Relaxed structures: La2Sn2O7

In La2Sn2O7, one O atom in 28 (next to 2 Sn) was replaced by C, Si or Ge. All runs used one cell of 44 atoms, in which the atoms and the lattice relaxed.

C substituting for O (next to 2 Sn) in La2Sn2O7 (Fd-3m), 1 in 28, spin-polarized, relaxed in HSE06:
44
Lattice="-5.3599 0.015 5.3768 -5.3599 -0.015 -5.3768 0 -10.7566 -0.0299" pbc="T T T"
La -4.03 -4.051 -4.028
O -5.363 -0.063 -3.2
O -8.031 -8.075 -2.711
C -4.671 -8.075 -2.711
O -5.867 -2.697 -2.696
O -2.688 -2.697 -2.696
O -5.363 -5.331 -2.192
Sn -1.355 -9.423 -1.376
La -4.03 -1.343 -1.364
La -6.789 -9.476 -1.341
La -9.395 -6.75 -1.343
Sn -4.009 -6.648 -1.294
Sn -6.717 -4.028 -1.348
O -8.057 -2.698 -0.498
O -2.64 -8.041 -0.448
O -5.368 -10.751 -0.037
O -2.218 -10.755 -0.032
O -5.333 -7.544 0.045
O -7.578 -5.38 -0.013
O -0.008 -5.384 -0.008
O -3.141 -5.343 0.009
O -5.372 -3.175 0.002
O -0.012 -2.203 -0.017
O -8.501 -0.035 -0.024
O -8 -8.094 0.403
O -2.697 -2.681 0.483
Sn -9.369 -9.487 1.249
La -4.035 -9.385 1.298
Sn -6.715 -6.712 1.332
La -1.429 -6.659 1.296
Sn -4.032 -4.012 1.345
Sn -1.357 -1.35 1.333
La -6.68 -1.353 1.36
O -5.352 -5.368 2.188
O -8.006 -10.327 2.642
O -5.882 -8.06 2.666
O -8.006 -5.793 2.69
O -2.688 -4.878 2.671
O -4.89 -2.682 2.681
O -2.688 -0.485 2.691
O -5.352 0.004 3.174
La -6.68 -4.01 4.002
Sn -4.032 -1.351 4.017
O -5.333 -8.576 5.287

C substituting for O (next to 2 Sn) in La2Sn2O7 (Fd-3m), 1 in 28, spin-polarized, relaxed in PBEsol:
44
Lattice="-5.3569 0.013 5.373 -5.3569 -0.013 -5.373 0 -10.7484 -0.026" pbc="T T T"
La -4.028 -4.045 -4.026
O -5.362 -0.056 -3.171
O -8.026 -8.068 -2.706
C -4.69 -8.068 -2.706
O -5.841 -2.694 -2.693
O -2.688 -2.694 -2.693
O -5.362 -5.331 -2.215
Sn -1.357 -9.415 -1.371
La -4.028 -1.342 -1.36
La -6.767 -9.456 -1.339
Sn -4.006 -6.648 -1.293
Sn -6.713 -4.026 -1.347
O -8.05 -2.692 -0.472
O -2.643 -8.04 -0.424
O -5.365 -10.746 -0.03
O -5.339 -7.569 0.04
O -7.597 -5.374 -0.011
O -0.008 -5.377 -0.009
O -3.117 -5.343 0.011
O -5.367 -3.153 0
O -0.01 -2.221 -0.013
O -8.474 -0.032 -0.024
O -2.24 0 -0.002
O -8 -8.083 0.385
O -2.693 -2.682 0.459
Sn -9.363 -9.475 1.254
La -4.031 -9.385 1.308
Sn -6.714 -6.708 1.332
La -1.41 -6.666 1.3
Sn -4.029 -4.012 1.346
Sn -1.356 -1.348 1.334
La -6.68 -1.354 1.354
O -5.349 -5.367 2.207
O -8.003 -10.341 2.644
O -5.856 -8.055 2.667
O -8.003 -5.768 2.69
O -2.688 -4.899 2.673
O -4.908 -2.681 2.68
O -2.688 -0.463 2.687
O -5.349 0.006 3.153
La -4.031 -6.725 4.026
La -6.68 -4.007 4.006
Sn -4.029 -1.349 4.014
O -5.339 -8.541 5.294

C substituting for O (next to 2 Sn) in La2Sn2O7 (Fd-3m), 1 in 28, spin-polarized, relaxed in r2SCAN:
44
Lattice="-5.373 0.0148 5.3909 -5.373 -0.0148 -5.3909 0 -10.7844 -0.0297" pbc="T T T"
La -4.04 -4.059 -4.04
O -5.376 -0.063 -3.208
O -8.05 -8.096 -2.718
C -4.685 -8.096 -2.718
O -5.882 -2.704 -2.703
O -2.695 -2.704 -2.703
O -5.376 -5.344 -2.198
Sn -1.359 -9.447 -1.38
Sn -6.733 -4.039 -1.352
La -4.04 -1.348 -1.366
La -6.795 -9.493 -1.346
Sn -4.02 -6.667 -1.297
O -2.649 -8.063 -0.45
O -8.075 -2.703 -0.498
O -5.38 -10.78 -0.035
O -5.35 -7.567 0.044
O -7.597 -5.393 -0.012
O -3.149 -5.358 0.01
O -0.007 -5.397 -0.009
O -5.384 -3.184 0.001
O -0.011 -2.209 -0.016
O -8.522 -0.034 -0.025
O -2.224 0.001 -0.003
O -8.022 -8.113 0.406
O -2.702 -2.689 0.483
Sn -9.393 -9.509 1.253
La -4.044 -9.414 1.307
Sn -6.732 -6.73 1.336
La -1.422 -6.683 1.301
Sn -4.041 -4.024 1.349
Sn -1.36 -1.353 1.337
La -6.698 -1.358 1.36
O -5.366 -5.383 2.193
O -8.027 -10.352 2.648
O -5.895 -8.081 2.673
O -8.027 -5.809 2.699
O -2.695 -4.892 2.681
O -4.9 -2.689 2.688
O -2.695 -0.486 2.695
O -5.366 0.005 3.183
La -4.044 -6.748 4.039
La -6.698 -4.019 4.016
Sn -4.041 -1.354 4.027
O -5.35 -8.594 5.302

Si substituting for O (next to 2 Sn) in La2Sn2O7 (Fd-3m), 1 in 28, relaxed in HSE06:
44
Lattice="-5.4619 -0.0013 5.314 -5.4619 0.0013 -5.314 0 -10.9354 0.004" pbc="T T T"
O -5.385 -8.652 -5.208
La -4.138 -4.068 -3.982
O -5.403 -0.198 -3.158
Si -5.158 -8.201 -2.654
O -6.007 -2.733 -2.656
O -2.749 -2.733 -2.656
O -8.216 -0.587 -2.624
O -5.403 -5.268 -2.154
Sn -3.912 -6.592 -1.394
La -7.143 -9.766 -1.312
Sn -6.846 -4.075 -1.323
La -4.138 -1.398 -1.33
Sn -1.3 -9.557 -1.243
La -9.62 -6.921 -1.198
O -8.231 -2.78 -0.47
O -2.636 -8.122 -0.437
O -5.385 -7.75 -0.1
O -7.674 -5.536 -0.079
O -3.2 -5.308 -0.056
O -0.073 -5.459 0.031
O -5.493 -3.196 0.027
O -0.031 -2.272 -0.025
O -5.535 -0.008 -0.029
O -2.212 -10.868 0.085
O -8.662 -0.159 0.058
O -8.098 -8.281 0.443
O -2.769 -2.688 0.472
La -4.158 -9.482 1.204
Sn -6.762 -6.846 1.248
La -1.681 -6.638 1.318
Sn -4.118 -4.038 1.321
Sn -1.384 -1.393 1.325
Sn -9.374 -9.811 1.4
La -6.767 -1.4 1.39
O -5.368 -5.51 2.079
O -8.007 -5.781 2.593
O -2.754 -4.881 2.626
O -8.007 -10.623 2.727
O -5.992 -8.202 2.66
O -2.901 -8.202 2.66
O -5.001 -2.734 2.658
O -5.368 -10.895 3.241
La -6.767 -4.069 3.926
Sn -4.118 -1.431 3.995

Si substituting for O (next to 2 Sn) in La2Sn2O7 (Fd-3m), 1 in 28, relaxed in PBEsol:
44
Lattice="-5.4702 -0.0232 5.2919 -5.4702 0.0232 -5.2919 0 -10.9262 0.049" pbc="T T T"
O -5.452 -8.503 -5.072
La -4.141 -4.052 -3.956
O -5.422 -0.16 -3.094
Si -5.238 -8.183 -2.609
O -5.986 -2.72 -2.634
O -2.76 -2.72 -2.634
O -5.422 -5.279 -2.173
Sn -3.892 -6.598 -1.411
Sn -6.852 -4.073 -1.314
Sn -9.59 -1.417 -1.298
La -4.141 -1.388 -1.311
La -7.133 -9.735 -1.225
Sn -1.296 -9.532 -1.171
La -9.627 -6.883 -1.193
O -2.669 -8.128 -0.397
O -8.228 -2.766 -0.429
O -5.452 -7.863 -0.147
O -7.702 -5.537 -0.075
O -3.183 -5.309 -0.057
O -0.075 -5.432 0.028
O -5.491 -3.182 0.03
O -0.021 -2.281 -0.006
O -5.545 -0.032 -0.004
O -2.232 -10.852 0.149
O -8.654 -0.154 0.082
O -8.139 -8.261 0.471
O -2.758 -2.698 0.454
Sn -6.766 -6.857 1.245
La -4.157 -9.506 1.266
La -1.663 -6.654 1.299
Sn -4.12 -4.046 1.323
Sn -1.382 -1.39 1.338
La -6.788 -1.422 1.381
Sn -9.362 -9.792 1.485
O -5.355 -5.546 2.082
O -8.003 -5.76 2.579
O -2.774 -4.911 2.638
O -5.971 -8.206 2.683
O -2.883 -8.206 2.683
O -5.031 -2.743 2.658
O -2.774 -0.576 2.678
O -8.003 -10.653 2.787
O -5.355 -10.866 3.283
La -6.788 -4.064 3.936

Si substituting for O (next to 2 Sn) in La2Sn2O7 (Fd-3m), 1 in 28, relaxed in r2SCAN:
44
Lattice="-5.4721 0.0035 5.3293 -5.4721 -0.0035 -5.3293 0 -10.9673 -0.006" pbc="T T T"
O -5.391 -8.696 -5.246
La -4.14 -4.089 -3.995
O -5.413 -0.201 -3.175
Si -5.159 -8.227 -2.669
O -6.02 -2.744 -2.666
O -2.755 -2.744 -2.666
O -5.413 -5.286 -2.157
Sn -3.926 -6.615 -1.39
La -7.149 -9.792 -1.327
Sn -1.309 -9.589 -1.263
Sn -6.859 -4.086 -1.328
La -4.14 -1.398 -1.337
La -9.635 -6.926 -1.222
O -8.243 -2.784 -0.473
O -2.64 -8.15 -0.444
O -5.391 -7.759 -0.092
O -7.695 -5.545 -0.075
O -3.204 -5.321 -0.055
O -0.07 -5.476 0.029
O -5.504 -3.207 0.026
O -0.032 -2.277 -0.029
O -5.542 -0.008 -0.031
O -2.223 -10.906 0.067
O -8.677 -0.163 0.052
O -8.112 -8.301 0.435
O -2.771 -2.7 0.47
La -4.163 -9.525 1.213
Sn -6.781 -6.862 1.254
La -1.676 -6.659 1.318
Sn -4.125 -4.05 1.324
Sn -1.386 -1.397 1.325
Sn -9.399 -9.836 1.381
La -6.782 -1.406 1.385
O -5.378 -5.526 2.09
O -8.026 -5.795 2.604
O -2.766 -4.899 2.642
O -8.026 -10.652 2.716
O -6.002 -8.224 2.66
O -2.904 -8.224 2.66
O -5.007 -2.74 2.663
O -2.766 -0.581 2.684
O -5.378 -10.922 3.231
La -6.782 -4.074 3.941
Sn -4.125 -1.431 4.002

Ge substituting for O (next to 2 Sn) in La2Sn2O7 (Fd-3m), 1 in 28, relaxed in HSE06:
44
Lattice="-5.4563 0.0141 5.3292 -5.4563 -0.0141 -5.3292 0 -10.9521 -0.0284" pbc="T T T"
La -4.13 -4.089 -4
O -5.395 -0.216 -3.187
Ge -5.138 -8.221 -2.686
O -6.004 -2.745 -2.672
O -2.744 -2.745 -2.672
O -8.208 -0.6 -2.64
O -5.395 -5.274 -2.156
La -7.153 -9.809 -1.368
Sn -3.91 -6.59 -1.381
Sn -1.304 -9.583 -1.288
Sn -6.841 -4.08 -1.331
La -4.13 -1.401 -1.343
La -9.615 -6.946 -1.213
O -8.231 -2.794 -0.485
O -2.615 -8.127 -0.446
O -5.529 -10.948 -0.073
O -5.34 -7.698 -0.066
O -7.675 -5.54 -0.084
O -3.188 -5.296 -0.058
O -2.218 -10.888 0.041
O -10.796 -8.731 0.023
O -0.072 -5.481 0.03
O -5.493 -3.195 0.022
O -0.037 -2.281 -0.036
O -8.645 -0.18 0.044
O -8.071 -8.301 0.403
O -2.775 -2.682 0.471
La -4.158 -9.482 1.171
Sn -6.76 -6.845 1.246
Sn -9.367 -9.838 1.338
La -1.696 -6.619 1.325
Sn -4.119 -4.032 1.319
Sn -1.384 -1.396 1.317
La -6.753 -1.392 1.393
O -5.371 -5.496 2.088
O -5.996 -8.207 2.643
O -2.906 -8.207 2.643
O -8.005 -5.778 2.596
O -2.751 -4.876 2.626
O -8.005 -10.636 2.691
O -4.998 -2.731 2.658
O -5.371 -10.918 3.198
La -6.753 -4.07 3.922
Sn -4.119 -1.43 3.996

Ge substituting for O (next to 2 Sn) in La2Sn2O7 (Fd-3m), 1 in 28, relaxed in PBEsol:
44
Lattice="-5.4642 -0.0077 5.3083 -5.4642 0.0077 -5.3083 0 -10.938 0.0165" pbc="T T T"
O -5.404 -8.595 -5.176
La -4.135 -4.072 -3.974
O -5.413 -0.18 -3.127
O -5.985 -2.731 -2.65
O -2.756 -2.731 -2.65
Ge -5.22 -8.2 -2.642
O -5.413 -5.281 -2.173
Sn -3.893 -6.594 -1.395
La -7.142 -9.768 -1.275
Sn -6.847 -4.077 -1.321
La -4.135 -1.389 -1.326
Sn -1.3 -9.555 -1.22
La -9.621 -6.902 -1.211
O -2.648 -8.129 -0.407
O -8.227 -2.777 -0.443
O -5.404 -7.804 -0.107
O -7.705 -5.537 -0.078
O -3.173 -5.297 -0.057
O -0.076 -5.45 0.026
O -5.491 -3.18 0.026
O -0.026 -2.289 -0.017
O -5.54 -0.019 -0.018
O -2.241 -10.87 0.103
O -8.637 -0.172 0.065
O -8.112 -8.278 0.431
O -2.763 -2.692 0.451
La -4.156 -9.505 1.236
Sn -6.764 -6.852 1.244
La -1.677 -6.639 1.3
Sn -4.12 -4.039 1.323
Sn -1.383 -1.392 1.33
Sn -9.358 -9.813 1.42
La -6.776 -1.416 1.382
O -5.358 -5.529 2.093
O -8.001 -5.755 2.586
O -2.767 -4.908 2.635
O -8.001 -10.66 2.747
O -5.972 -8.207 2.666
O -2.886 -8.207 2.666
O -5.026 -2.738 2.658
O -2.767 -0.569 2.681
O -5.358 -10.885 3.24
La -6.776 -4.061 3.935
Sn -4.12 -1.438 3.994

Ge substituting for O (next to 2 Sn) in La2Sn2O7 (Fd-3m), 1 in 28, relaxed in r2SCAN:
44
Lattice="-5.4682 0.0145 5.339 -5.4682 -0.0145 -5.339 0 -10.9814 -0.0292" pbc="T T T"
La -4.136 -4.105 -4.007
O -5.405 -0.218 -3.198
Ge -5.157 -8.243 -2.691
O -6.02 -2.753 -2.677
O -2.752 -2.753 -2.677
O -5.405 -5.287 -2.156
La -7.157 -9.827 -1.366
Sn -3.924 -6.614 -1.381
Sn -1.31 -9.609 -1.295
Sn -6.855 -4.091 -1.332
La -4.136 -1.4 -1.347
La -9.632 -6.946 -1.232
O -2.624 -8.153 -0.452
O -8.244 -2.794 -0.483
O -5.357 -7.724 -0.07
O -7.695 -5.55 -0.079
O -3.196 -5.313 -0.057
O -2.227 -10.922 0.035
O -10.825 -8.748 0.026
O -0.07 -5.49 0.027
O -5.504 -3.206 0.023
O -0.036 -2.284 -0.038
O -8.664 -0.178 0.042
O -5.538 -0.001 -0.042
O -8.092 -8.319 0.408
O -2.775 -2.696 0.468
La -4.164 -9.526 1.188
Sn -9.392 -9.858 1.337
Sn -6.779 -6.863 1.251
La -1.689 -6.646 1.322
Sn -4.126 -4.046 1.323
Sn -1.387 -1.4 1.318
La -6.773 -1.403 1.386
O -5.38 -5.518 2.094
O -6.004 -8.229 2.648
O -2.91 -8.229 2.648
O -8.024 -5.795 2.605
O -2.763 -4.896 2.642
O -8.024 -10.662 2.69
O -5.004 -2.738 2.662
O -2.763 -0.58 2.683
O -5.38 -10.94 3.201
La -6.773 -4.073 3.939
Sn -4.126 -1.43 4.001
